Relaxed structures: In2AlSb3

In In2AlSb3, every Sb atom was replaced by P or As. Each began in the structure of In2AlSb3, and the atoms and the lattice relaxed within its symmetry.

In2AlSb3 (Cm), relaxed in optPBE-vdW (VASP):
{"group": "Cm", "cell": {"a": 6.576, "b": 5.876, "c": 8.781, "beta": 103.22}, "sites": [["Al", "2a", 0.1064, 0, 0.6015], ["In", "2a", 0.244, 0.5, 0.2543], ["In", "2a", 0.4167, 0, 0.9048], ["Sb", "2a", 0.191, 0.5, 0.6494], ["Sb", "2a", 0.3015, 0, 0.3438], ["Sb", "2a", 0.4904, 0.5, 0.9962]]}

In2AlSb3 (Cm), relaxed in r2SCAN (VASP):
{"group": "Cm", "cell": {"a": 6.469, "b": 5.773, "c": 8.63, "beta": 102.35}, "sites": [["Al", "2a", 0.1098, 0, 0.6037], ["In", "2a", 0.2426, 0.5, 0.2553], ["In", "2a", 0.4166, 0, 0.9052], ["Sb", "2a", 0.1905, 0.5, 0.6496], ["Sb", "2a", 0.3016, 0, 0.3404], ["Sb", "2a", 0.4889, 0.5, 0.9957]]}

In2AlP3 (Cm), relaxed in PBEsol (VASP):
{"group": "Cm", "cell": {"a": 5.351, "b": 5.177, "c": 8.89, "beta": 100.77}, "sites": [["Al", "2a", 0.0333, 0, 0.6264], ["In", "2a", 0.1145, 0.5, 0.9467], ["In", "2a", 0.1923, 0.5, 0.2792], ["P", "2a", 0.0599, 0.5, 0.6026], ["P", "2a", 0.0988, 0, 0.8988], ["P", "2a", 0.2511, 0, 0.3963]]}

In2AlP3 (Cm), relaxed in optPBE-vdW (VASP):
{"group": "Cm", "cell": {"a": 5.54, "b": 5.317, "c": 8.993, "beta": 99.09}, "sites": [["Al", "2a", 0.0254, 0, 0.6263], ["In", "2a", 0.0995, 0.5, 0.9374], ["In", "2a", 0.1956, 0.5, 0.2766], ["P", "2a", 0.0718, 0.5, 0.6042], ["P", "2a", 0.0928, 0, 0.8961], ["P", "2a", 0.2648, 0, 0.4095]]}

In2AlP3 (Cm), relaxed in r2SCAN (VASP):
{"group": "Cm", "cell": {"a": 5.44, "b": 5.208, "c": 8.922, "beta": 99.82}, "sites": [["Al", "2a", 0.0271, 0, 0.6264], ["In", "2a", 0.1121, 0.5, 0.9457], ["In", "2a", 0.1904, 0.5, 0.2789], ["P", "2a", 0.0653, 0.5, 0.6004], ["P", "2a", 0.0978, 0, 0.8956], ["P", "2a", 0.2573, 0, 0.403]]}

In2AlAs3 (Cm), relaxed in PBEsol (VASP):
{"group": "Cm", "cell": {"a": 5.568, "b": 5.56, "c": 8.448, "beta": 90.03}, "sites": [["Al", "2a", 0.3156, 0, 0.3948], ["As", "2a", 0.2675, 0, 0.6969], ["As", "2a", 0.2906, 0.5, 0.0596], ["As", "2a", 0.3195, 0.5, 0.3577], ["In", "2a", 0.2668, 0.5, 0.7061], ["In", "2a", 0.2899, 0, 0.0347]]}

In2AlAs3 (Cm), relaxed in optPBE-vdW (VASP):
{"group": "Cm", "cell": {"a": 5.713, "b": 5.683, "c": 8.711, "beta": 91.07}, "sites": [["Al", "2a", 0.281, 0, 0.3975], ["As", "2a", 0.2791, 0, 0.6944], ["As", "2a", 0.3005, 0.5, 0.061], ["As", "2a", 0.3107, 0.5, 0.3539], ["In", "2a", 0.2776, 0.5, 0.7061], ["In", "2a", 0.301, 0, 0.0369]]}

In2AlAs3 (Cm), held on the lattice of In2AlSb3, relaxed in PBEsol (VASP):
{"group": "Cm", "cell": {"a": 6.431, "b": 5.749, "c": 8.485, "beta": 103.15}, "sites": [["Al", "2a", 0.1526, 0, 0.6073], ["As", "2a", 0.2158, 0, 0.3259], ["As", "2a", 0.2669, 0.5, 0.6557], ["As", "2a", 0.4457, 0.5, 0.9513], ["In", "2a", 0.2756, 0.5, 0.2629], ["In", "2a", 0.3934, 0, 0.947]]}

In2AlAs3 (Cm), held on the lattice of In2AlSb3, relaxed in optPBE-vdW (VASP):
{"group": "Cm", "cell": {"a": 6.571, "b": 5.877, "c": 8.787, "beta": 103.22}, "sites": [["Al", "2a", 0.1624, 0, 0.6057], ["As", "2a", 0.2099, 0, 0.3302], ["As", "2a", 0.2891, 0.5, 0.6614], ["As", "2a", 0.4369, 0.5, 0.953], ["In", "2a", 0.2716, 0.5, 0.2608], ["In", "2a", 0.3801, 0, 0.939]]}

In2AlAs3 (Cm), held on the lattice of In2AlSb3, relaxed in r2SCAN (VASP):
{"group": "Cm", "cell": {"a": 6.463, "b": 5.772, "c": 8.634, "beta": 102.16}, "sites": [["Al", "2a", 0.161, 0, 0.6085], ["As", "2a", 0.2051, 0, 0.33], ["As", "2a", 0.2852, 0.5, 0.6638], ["As", "2a", 0.4418, 0.5, 0.9508], ["In", "2a", 0.2742, 0.5, 0.2539], ["In", "2a", 0.3826, 0, 0.943]]}
